Crystal record: MnFeCoPt (I-4m2)

MnFeCoPt was modelled from MnFeCoNi (I-4m2; itself made from NiFe by substitution) by replacing Ni by Pt.

We optimised the atoms and lattice with plane-wave PBEsol in our DFT code, keeping the symmetry. We then ran LDA (Quantum ESPRESSO) on the result. For comparison we relaxed it with the machine-learned potential SevenNet-l3i5 and TM (VASP).

Computing times, on virtual CPUs of a shared AMD EPYC server
Method | k-points | One run
PBEsol (our DFT code) | 13×13×13 | 87 s on 1 CPU
LDA (Quantum ESPRESSO) | 13×13×13 | not given
TM (VASP) | 13×13×13 | not given
RPA@PBEsol (VASP) | n/a | not given
SevenNet-l3i5 | n/a | under 1 s on 1 CPU
PBEsol+DMFT (w2dynamics) | 20×20×20 | not given
One run is the wall time to compute the 4-atom cell from scratch, at fixed geometry with those k-points, plus any analysis of its bands, orbitals and charges, which differs between methods. The RPA's time for a cell covers about twenty starts of its program, on the primitive cell and several k-meshes, which count as one run. DMFT's k-points and times are for primitive cells, which can have fewer atoms, and one run covers its bands and all the iterations of its loop.

The formation energy's elemental references include antiferromagnetic fcc Mn. TM is Tao and Mo's meta-GGA, which comes from an expansion of the density matrix. The density of states is a broadened average over interpolated bands, and can be 20% or more from the value at the Fermi level itself. Bulk MnFeCoPt was computed with parallel spins. At its relaxed geometry under PBEsol, the lower of two antiparallel starts ends about 25 meV per magnetic atom lower, so the moment, gap and stability given are not the ground state's.

Tetragonal, I-4m2 (No. 119), with a = 3.586 Å, c = 7.250 Å
Mn 2a (0, 0, 0)
Fe 2b (0, 0, 1/2)
Co 2c (0, 1/2, 1/4)
Pt 2d (1/2, 0, 1/4)

Property | Method and value
Formation energy (eV/atom) | PBEsol gives −0.046, SevenNet-l3i5 gives −0.187, TM gives −0.039
Spin moment per atom (μB) | PBEsol gives 0.98, TM gives 1.18, LDA gives 0.61
Volume per atom (Å³) | PBEsol gives 11.65, SevenNet-l3i5 gives 12.51, TM gives 11.89
Bulk modulus (GPa) | PBEsol gives 243
Density of states at E_F (states/eV per atom) | PBEsol gives 1.24, TM gives 1.10, LDA gives 1.48
Shear modulus (GPa) | PBEsol gives 135

It has no band gap in PBEsol, and the states at the Fermi level are mainly Mn d, Co d and Fe d. Local-orbital PBEsol in the program CP2K has no result, as it didn't converge within the allowed steps. r2SCAN in our DFT code has no result, as it relaxes the parent to another structure. Dynamical mean-field theory (PBEsol+DMFT in w2dynamics; U = 7.3 eV and J = 0.88 eV on Co d; U = 6.6 eV and J = 0.82 eV on Fe d; U = 6 eV and J = 0.76 eV on Mn d) describes the paramagnet at 600 K. Such results depend on U and J. The paramagnet is a bad metal, in which d electrons of Mn scatter too strongly to form quasiparticles, so it has no mass enhancement. It has unscreened d moments of up to 2.4 μB.

At 0 K, PBEsol finds no imaginary vibration at the zone centre, though SevenNet-l3i5 finds it unstable against strain. The RPA's numerical error is about 5 meV per atom in a crystal with a clear gap and 15 in one without (40 in a magnetic metal), or at times three times that, so it doesn't resolve smaller differences. Its formation energies count from magnetic elements whose own energies can be 0.1 to 0.2 eV per atom off. In RPA@PBEsol (VASP), at the PBEsol geometry and so with some strain energy, this crystal's formation energy from the elements is −0.032 eV/atom.